Hexagonal Lu3La3MoPb2 from first principles

Lu3La3MoPb2 was built from Lu3La3MoSb2 (P-62m; itself made from Lu6MoSb2 by substitution) by replacing Sb by Pb.

The geometry is from r2SCAN (VASP, 500 eV cutoff) under symmetry constraints. Values from PBEsol (VASP) and the machine-learned potential PET-OMAD-S follow a separate relaxation.

Computing times, on virtual CPUs of a shared AMD EPYC server
Method | k-points | One run
r2SCAN (VASP) | 5×5×7 | 2.6 min on 12 CPUs
PBEsol (VASP) | 5×5×7 | 2.4 min on 6 CPUs
PET-OMAD-S | n/a | under 1 s on 1 CPU
One run is the wall time to compute the 9-atom cell from scratch, at fixed geometry with those k-points, plus any analysis of its bands, orbitals and charges, which differs between methods.

The density of states is a broadened average over interpolated bands, and can be 20% or more from the value at the Fermi level itself.

Hexagonal, P-62m (No. 189), with a = 8.211 Å, c = 4.640 Å
Mo 1b (0, 0, 1/2)
Pb 2c (1/3, 2/3, 0)
La 3g (0, 0.5988, 1/2)
Lu 3f (0, 0.2340, 0)

At 0 K, PET-OMAD-S finds a vibration that is very soft or unstable.

Method | Formation energy (eV/atom) | Volume per atom (Å³) | Bulk modulus (GPa) | Density of states at E_F (states/eV per atom)
r2SCAN | −0.419 | 30.10 | n/a | 0.63
PBEsol | −0.309 | 28.80 | n/a | 0.83
PET-OMAD-S | −0.291 | 28.99 | 50 | n/a

It has no band gap in r2SCAN.